Relaxed structures: Pd3NiZn2

Films of Pd3NiZn2 with (010) faces were cut to different thicknesses. Each has the bulk's composition, and bare surfaces. Indices refer to the conventional cell of the ordered crystal (Cmmm). On the cubic axes of the simpler crystal in which Ni and Zn aren't told apart, (010) is of the type {110}. The in-plane lattice was held at the bulk's, and all atoms relaxed.

Pd3NiZn2 (Cmmm), spin-polarized, relaxed in r2SCAN (doubtful):
{"group": "Cmmm", "cell": {"a": 4.28, "b": 12.833, "c": 5.919}, "sites": [["Ni", "4i", 0, 0.1693, 0], ["Pd", "4k", 0, 0, 0.2487], ["Pd", "8n", 0, 0.3337, 0.2479], ["Zn", "2b", 0, 0.5, 0], ["Zn", "2c", 0, 0.5, 0.5], ["Zn", "4j", 0, 0.1672, 0.5]]}

The (010) surface of Pd3NiZn2 (Cmmm), 6.3 Å film, spin-polarized, relaxed in PBEsol:
12
Lattice="5.9519 0 0 0 4.2245 0 0 0 17.3146" pbc="T T F"
Zn 2.976 2.112 6.44
Pd 1.472 0 6.603
Pd 4.48 0 6.603
Ni 0 2.112 6.595
Zn 0 0 8.657
Zn 2.976 0 8.657
Pd 1.499 2.112 8.657
Pd 4.453 2.112 8.657
Pd 1.472 0 10.711
Pd 4.48 0 10.711
Ni 0 2.112 10.719
Zn 2.976 2.112 10.875

The (010) surface of Pd3NiZn2 (Cmmm), 6.3 Å film, spin-polarized, relaxed in r2SCAN (doubtful):
12
Lattice="5.9191 0 0 0 4.2799 0 0 0 17.3146" pbc="T T F"
Zn 2.96 2.14 6.422
Ni 0 2.14 6.533
Pd 1.475 0 6.584
Pd 4.444 0 6.584
Zn 0 0 8.657
Zn 2.96 0 8.657
Pd 1.486 2.14 8.657
Pd 4.433 2.14 8.657
Pd 1.475 0 10.73
Pd 4.444 0 10.73
Ni 0 2.14 10.781
Zn 2.96 2.14 10.892

The (010) surface of Pd3NiZn2 (Cmmm), 12.7 Å film, spin-polarized, relaxed in PBEsol:
24
Lattice="5.9519 0 0 0 4.2245 0 0 0 23.6518" pbc="T T F"
Zn 2.976 2.112 6.432
Pd 1.466 0 6.616
Pd 4.486 0 6.616
Ni 0 2.112 6.571
Pd 1.484 2.112 8.64
Pd 4.468 2.112 8.64
Zn 0 0 8.688
Zn 2.976 0 8.66
Pd 1.484 0 10.779
Pd 4.467 0 10.779
Ni 0 2.112 10.81
Zn 2.976 2.112 10.752
Ni 0 0 12.842
Zn 2.976 0 12.9
Pd 1.484 2.112 12.873
Pd 4.467 2.112 12.873
Pd 1.484 0 15.012
Pd 4.468 0 15.012
Zn 0 2.112 14.963
Zn 2.976 2.112 14.992
Pd 1.466 2.112 17.036
Pd 4.486 2.112 17.036
Ni 0 0 17.081
Zn 2.976 0 17.22

The (010) surface of Pd3NiZn2 (Cmmm), 12.7 Å film, spin-polarized, relaxed in r2SCAN (doubtful):
24
Lattice="5.9191 0 0 0 4.2799 0 0 0 23.6518" pbc="T T F"
Zn 2.96 2.14 6.36
Ni 0 2.14 6.455
Pd 1.474 0 6.562
Pd 4.445 0 6.562
Zn 2.96 0 8.642
Pd 1.476 2.14 8.584
Pd 4.443 2.14 8.584
Zn 0 0 8.659
Zn 2.96 2.14 10.732
Pd 1.47 0 10.777
Pd 4.45 0 10.777
Ni 0 2.14 10.76
Ni 0 0 12.892
Zn 2.96 0 12.919
Pd 1.47 2.14 12.874
Pd 4.45 2.14 12.874
Zn 0 2.14 14.992
Zn 2.96 2.14 15.01
Pd 1.476 0 15.068
Pd 4.443 0 15.068
Pd 1.474 2.14 17.09
Pd 4.445 2.14 17.09
Ni 0 0 17.196
Zn 2.96 0 17.291

The (010) surface of Pd3NiZn2 (Cmmm), 19.0 Å film, spin-polarized, relaxed in PBEsol:
36
Lattice="5.9519 0 0 0 4.2245 0 0 0 29.9889" pbc="T T F"
Zn 2.976 2.112 6.435
Pd 1.465 0 6.616
Pd 4.487 0 6.616
Ni 0 2.112 6.579
Pd 1.485 2.112 8.645
Pd 4.466 2.112 8.645
Zn 0 0 8.688
Zn 2.976 0 8.657
Pd 1.486 0 10.776
Pd 4.466 0 10.776
Ni 0 2.112 10.809
Zn 2.976 2.112 10.762
Ni 0 0 12.831
Zn 2.976 0 12.891
Pd 1.478 2.112 12.881
Pd 4.474 2.112 12.881
Pd 1.47 0 14.994
Pd 4.482 0 14.994
Zn 0 2.112 14.994
Zn 2.976 2.112 14.994
Zn 2.976 0 17.098
Pd 1.478 2.112 17.108
Pd 4.474 2.112 17.108
Ni 0 0 17.158
Pd 1.486 0 19.213
Pd 4.466 0 19.213
Ni 0 2.112 19.18
Zn 2.976 2.112 19.227
Zn 0 0 21.301
Zn 2.976 0 21.332
Pd 1.485 2.112 21.344
Pd 4.466 2.112 21.344
Pd 1.465 0 23.373
Pd 4.487 0 23.373
Ni 0 2.112 23.41
Zn 2.976 2.112 23.554

The (010) surface of Pd3NiZn2 (Cmmm), 19.0 Å film, spin-polarized, relaxed in r2SCAN (doubtful):
36
Lattice="5.9191 0 0 0 4.2799 0 0 0 29.9889" pbc="T T F"
Zn 2.96 2.14 6.326
Ni 0 2.14 6.428
Pd 1.476 0 6.513
Pd 4.443 0 6.513
Zn 0 0 8.601
Zn 2.96 0 8.589
Pd 1.478 2.14 8.555
Pd 4.441 2.14 8.555
Pd 1.469 0 10.725
Pd 4.45 0 10.725
Ni 0 2.14 10.733
Zn 2.96 2.14 10.708
Ni 0 0 12.816
Zn 2.96 0 12.857
Pd 1.475 2.14 12.86
Pd 4.444 2.14 12.86
Pd 1.466 0 14.994
Pd 4.453 0 14.994
Zn 0 2.14 14.994
Zn 2.96 2.14 14.994
Zn 2.96 0 17.132
Pd 1.475 2.14 17.129
Pd 4.444 2.14 17.129
Ni 0 0 17.173
Pd 1.469 0 19.263
Pd 4.45 0 19.263
Ni 0 2.14 19.256
Zn 2.96 2.14 19.28
Zn 0 0 21.388
Zn 2.96 0 21.4
Pd 1.478 2.14 21.434
Pd 4.441 2.14 21.434
Pd 1.476 0 23.476
Pd 4.443 0 23.476
Ni 0 2.14 23.561
Zn 2.96 2.14 23.663
